Relaxed structures: BaPbO3

A uniaxial stress strained BaPbO3 along [100]. Positive strain is tensile. The atoms and the rest of the lattice relaxed, so that the only stress is the imposed one.

BaPbO3 (Imma), relaxed in LDA (VASP):
{"group": "Imma", "cell": {"a": 5.985, "b": 8.467, "c": 6.09}, "sites": [["Ba", "4e", 0, 0.25, 0.5077], ["O", "4e", 0, 0.25, 0.0788], ["O", "8g", 0.25, 0.046, 0.75], ["Pb", "4a", 0, 0, 0]]}

BaPbO3 (Imma), -0.5% uniaxial strain along [100], relaxed in PBE (Quantum ESPRESSO):
{"group": "Imma", "cell": {"a": 6.09, "b": 8.666, "c": 6.211}, "sites": [["Ba", "4e", 0, 0.25, 0.5067], ["O", "4e", 0, 0.25, 0.0719], ["O", "8g", 0.25, 0.0417, 0.75], ["Pb", "4a", 0, 0, 0]]}

BaPbO3 (Imma), -0.5% uniaxial strain along [100], relaxed in LDA (VASP):
{"group": "Imma", "cell": {"a": 5.956, "b": 8.475, "c": 6.102}, "sites": [["Ba", "4e", 0, 0.25, 0.4927], ["O", "4e", 0, 0.25, 0.9212], ["O", "8g", 0.25, 0.0461, 0.25], ["Pb", "4a", 0, 0, 0]]}

BaPbO3 (Imma), -1% uniaxial strain along [100], relaxed in r2SCAN (VASP):
{"group": "Imma", "cell": {"a": 5.993, "b": 8.564, "c": 6.147}, "sites": [["Ba", "4e", 0, 0.25, 0.4955], ["O", "4e", 0, 0.25, 0.9332], ["O", "8g", 0.25, 0.0376, 0.25], ["Pb", "4a", 0, 0, 0]]}

BaPbO3 (Imma), -1% uniaxial strain along [100], relaxed in PBE (Quantum ESPRESSO):
{"group": "Imma", "cell": {"a": 6.06, "b": 8.675, "c": 6.22}, "sites": [["Ba", "4e", 0, 0.25, 0.4936], ["O", "4e", 0, 0.25, 0.9281], ["O", "8g", 0.25, 0.0418, 0.25], ["Pb", "4a", 0, 0, 0]]}

BaPbO3 (Imma), -1% uniaxial strain along [100], relaxed in LDA (VASP):
{"group": "Imma", "cell": {"a": 5.926, "b": 8.482, "c": 6.114}, "sites": [["Ba", "4e", 0, 0.25, 0.4931], ["O", "4e", 0, 0.25, 0.9212], ["O", "8g", 0.25, 0.0463, 0.25], ["Pb", "4a", 0, 0, 0]]}

BaPbO3 (Imma), -1.5% uniaxial strain along [100], relaxed in r2SCAN (VASP):
{"group": "Imma", "cell": {"a": 5.962, "b": 8.573, "c": 6.156}, "sites": [["Ba", "4e", 0, 0.25, 0.4958], ["O", "4e", 0, 0.25, 0.9331], ["O", "8g", 0.25, 0.0378, 0.25], ["Pb", "4a", 0, 0, 0]]}

BaPbO3 (Imma), -1.5% uniaxial strain along [100], relaxed in PBE (Quantum ESPRESSO):
{"group": "Imma", "cell": {"a": 6.029, "b": 8.685, "c": 6.229}, "sites": [["Ba", "4e", 0, 0.25, 0.5061], ["O", "4e", 0, 0.25, 0.0719], ["O", "8g", 0.25, 0.0419, 0.75], ["Pb", "4a", 0, 0, 0]]}

BaPbO3 (Imma), -1.5% uniaxial strain along [100], relaxed in LDA (VASP):
{"group": "Imma", "cell": {"a": 5.896, "b": 8.489, "c": 6.126}, "sites": [["Ba", "4e", 0, 0.25, 0.4935], ["O", "4e", 0, 0.25, 0.9211], ["O", "8g", 0.25, 0.0465, 0.25], ["Pb", "4a", 0, 0, 0]]}

BaPbO3 (Imma), -1.5% uniaxial strain along [100], other dimensions held, relaxed in r2SCAN (VASP):
{"group": "Imma", "cell": {"a": 5.962, "b": 8.546, "c": 6.128}, "sites": [["Ba", "4e", 0, 0.25, 0.4958], ["O", "4e", 0, 0.25, 0.9332], ["O", "8g", 0.25, 0.0377, 0.25], ["Pb", "4a", 0, 0, 0]]}

BaPbO3 (Imma), -1.5% uniaxial strain along [100], other dimensions held, relaxed in PBE (Quantum ESPRESSO):
{"group": "Imma", "cell": {"a": 6.029, "b": 8.657, "c": 6.203}, "sites": [["Ba", "4e", 0, 0.25, 0.506], ["O", "4e", 0, 0.25, 0.0717], ["O", "8g", 0.25, 0.0417, 0.75], ["Pb", "4a", 0, 0, 0]]}

BaPbO3 (Imma), -1.5% uniaxial strain along [100], other dimensions held, relaxed in LDA (VASP):
{"group": "Imma", "cell": {"a": 5.896, "b": 8.468, "c": 6.091}, "sites": [["Ba", "4e", 0, 0.25, 0.5066], ["O", "4e", 0, 0.25, 0.0788], ["O", "8g", 0.25, 0.0466, 0.75], ["Pb", "4a", 0, 0, 0]]}
